Relaxed structures: Ba2AuSi

In Ba2AuSi, every Au atom was replaced by Cu, Zn or Ag. Each began in the structure of Ba2AuSi, and the atoms and the lattice relaxed within its symmetry.

Ba2AuSi (R3m), relaxed in optB86b-vdW (VASP):
{"group": "R3m", "cell": {"a": 4.473, "c": 25.948}, "sites": [["Au", "3a", 0, 0, 0.4183], ["Ba", "3a", 0, 0, 0.0011], ["Ba", "3a", 0, 0, 0.169], ["Si", "3a", 0, 0, 0.7521]]}

Ba2AuSi (R3m), relaxed in MS-B86bl (VASP):
{"group": "R3m", "cell": {"a": 4.518, "c": 26.898}, "sites": [["Au", "3a", 0, 0, 0.4184], ["Ba", "3a", 0, 0, 0.0046], ["Ba", "3a", 0, 0, 0.1656], ["Si", "3a", 0, 0, 0.752]]}

Ba2AuSi (R3m), relaxed in r2SCAN+SOC (our DFT code):
{"group": "R3m", "cell": {"a": 4.49, "c": 26.793}, "sites": [["Au", "3a", 0, 0, 0.4184], ["Ba", "3a", 0, 0, 0.0035], ["Ba", "3a", 0, 0, 0.1666], ["Si", "3a", 0, 0, 0.752]]}

Ba2AuSi (R3m), relaxed in HSE06 (our DFT code):
{"group": "R3m", "cell": {"a": 4.57, "c": 26.612}, "sites": [["Au", "3a", 0, 0, 0.4184], ["Ba", "3a", 0, 0, 0.0066], ["Ba", "3a", 0, 0, 0.1635], ["Si", "3a", 0, 0, 0.752]]}

Ba2AuSi (R3m), relaxed in LDA (SIESTA):
{"group": "R3m", "cell": {"a": 4.394, "c": 25.114}, "sites": [["Au", "3a", 0, 0, 0.4189], ["Ba", "3a", 0, 0, 0.1705], ["Ba", "3a", 0, 0, 0.9995], ["Si", "3a", 0, 0, 0.7516]]}

Ba2CuSi (R3m), relaxed in PBEsol (our DFT code):
{"group": "R3m", "cell": {"a": 4.265, "c": 26.05}, "sites": [["Ba", "3a", 0, 0, 0.8318], ["Ba", "3a", 0, 0, 0.9981], ["Cu", "3a", 0, 0, 0.5815], ["Si", "3a", 0, 0, 0.2481]]}

Ba2CuSi (R3m), relaxed in r2SCAN+SOC (our DFT code):
{"group": "R3m", "cell": {"a": 4.395, "c": 26.616}, "sites": [["Ba", "3a", 0, 0, 0.0051], ["Ba", "3a", 0, 0, 0.1651], ["Cu", "3a", 0, 0, 0.4184], ["Si", "3a", 0, 0, 0.7519]]}

Ba2CuSi (R3m), relaxed in HSE06 (our DFT code):
{"group": "R3m", "cell": {"a": 4.478, "c": 26.481}, "sites": [["Ba", "3a", 0, 0, 0.0077], ["Ba", "3a", 0, 0, 0.1625], ["Cu", "3a", 0, 0, 0.4184], ["Si", "3a", 0, 0, 0.7519]]}

Ba2CuSi (R3m), relaxed in LDA (SIESTA):
{"group": "R3m", "cell": {"a": 4.19, "c": 25.21}, "sites": [["Ba", "3a", 0, 0, 0.001], ["Ba", "3a", 0, 0, 0.829], ["Cu", "3a", 0, 0, 0.5812], ["Si", "3a", 0, 0, 0.2483]]}

Ba2ZnSi (R3m), relaxed in PBEsol (our DFT code):
{"group": "R3m", "cell": {"a": 4.286, "c": 26.553}, "sites": [["Ba", "3a", 0, 0, 0.1721], ["Ba", "3a", 0, 0, 0.9981], ["Si", "3a", 0, 0, 0.7518], ["Zn", "3a", 0, 0, 0.4185]]}

Ba2ZnSi (R3m), relaxed in r2SCAN+SOC (our DFT code):
{"group": "R3m", "cell": {"a": 4.354, "c": 27.192}, "sites": [["Ba", "3a", 0, 0, 0.1714], ["Ba", "3a", 0, 0, 0.9987], ["Si", "3a", 0, 0, 0.7518], ["Zn", "3a", 0, 0, 0.4185]]}

Ba2ZnSi (R3m), relaxed in HSE06 (our DFT code):
{"group": "R3m", "cell": {"a": 4.39, "c": 27.111}, "sites": [["Ba", "3a", 0, 0, 0.1718], ["Ba", "3a", 0, 0, 0.9984], ["Si", "3a", 0, 0, 0.7519], ["Zn", "3a", 0, 0, 0.4185]]}

Ba2ZnSi (R3m), relaxed in LDA (SIESTA):
{"group": "R3m", "cell": {"a": 4.223, "c": 25.6}, "sites": [["Ba", "3a", 0, 0, 0.1742], ["Ba", "3a", 0, 0, 0.9958], ["Si", "3a", 0, 0, 0.7515], ["Zn", "3a", 0, 0, 0.4191]]}

Ba2AgSi (R3m), relaxed in optB86b-vdW (VASP):
{"group": "R3m", "cell": {"a": 4.588, "c": 25.651}, "sites": [["Ag", "3a", 0, 0, 0.5816], ["Ba", "3a", 0, 0, 0.8335], ["Ba", "3a", 0, 0, 0.9965], ["Si", "3a", 0, 0, 0.2479]]}

Ba2AgSi (R3m), relaxed in MS-B86bl (VASP):
{"group": "R3m", "cell": {"a": 4.658, "c": 26.764}, "sites": [["Ag", "3a", 0, 0, 0.4184], ["Ba", "3a", 0, 0, 0.0077], ["Ba", "3a", 0, 0, 0.1625], ["Si", "3a", 0, 0, 0.7519]]}

Ba2AgSi (R3m), relaxed in r2SCAN+SOC (our DFT code):
{"group": "R3m", "cell": {"a": 4.643, "c": 26.601}, "sites": [["Ag", "3a", 0, 0, 0.4184], ["Ba", "3a", 0, 0, 0.007], ["Ba", "3a", 0, 0, 0.1631], ["Si", "3a", 0, 0, 0.752]]}

Ba2AgSi (R3m), relaxed in HSE06 (our DFT code):
{"group": "R3m", "cell": {"a": 4.67, "c": 26.536}, "sites": [["Ag", "3a", 0, 0, 0.4184], ["Ba", "3a", 0, 0, 0.0078], ["Ba", "3a", 0, 0, 0.1623], ["Si", "3a", 0, 0, 0.752]]}

Ba2AgSi (R3m), relaxed in LDA (SIESTA):
{"group": "R3m", "cell": {"a": 4.49, "c": 24.759}, "sites": [["Ag", "3a", 0, 0, 0.4184], ["Ba", "3a", 0, 0, 0.0014], ["Ba", "3a", 0, 0, 0.1686], ["Si", "3a", 0, 0, 0.7522]]}

Ba2ZnSi (R3m), held on the lattice of Ba2AuSi, relaxed in r2SCAN (our DFT code):
{"group": "R3m", "cell": {"a": 4.522, "c": 26.739}, "sites": [["Ba", "3a", 0, 0, 0.001], ["Ba", "3a", 0, 0, 0.8289], ["Si", "3a", 0, 0, 0.248], ["Zn", "3a", 0, 0, 0.5816]]}

Ba2ZnSi (R3m), held on the lattice of Ba2AuSi, relaxed in PBEsol (our DFT code):
{"group": "R3m", "cell": {"a": 4.435, "c": 26.156}, "sites": [["Ba", "3a", 0, 0, 0.0017], ["Ba", "3a", 0, 0, 0.8284], ["Si", "3a", 0, 0, 0.2478], ["Zn", "3a", 0, 0, 0.5817]]}

Ba2ZnSi (R3m), held on the lattice of Ba2AuSi, relaxed in r2SCAN+SOC (our DFT code):
{"group": "R3m", "cell": {"a": 4.49, "c": 26.789}, "sites": [["Ba", "3a", 0, 0, 0.1712], ["Ba", "3a", 0, 0, 0.9988], ["Si", "3a", 0, 0, 0.7519], ["Zn", "3a", 0, 0, 0.4185]]}

Ba2ZnSi (R3m), held on the lattice of Ba2AuSi, relaxed in HSE06 (our DFT code):
{"group": "R3m", "cell": {"a": 4.565, "c": 26.624}, "sites": [["Ba", "3a", 0, 0, 0.1713], ["Ba", "3a", 0, 0, 0.9986], ["Si", "3a", 0, 0, 0.7521], ["Zn", "3a", 0, 0, 0.4184]]}

Ba2ZnSi (R3m), held on the lattice of Ba2AuSi, relaxed in LDA (SIESTA):
{"group": "R3m", "cell": {"a": 4.394, "c": 25.111}, "sites": [["Ba", "3a", 0, 0, 0.0039], ["Ba", "3a", 0, 0, 0.8265], ["Si", "3a", 0, 0, 0.2483], ["Zn", "3a", 0, 0, 0.5809]]}
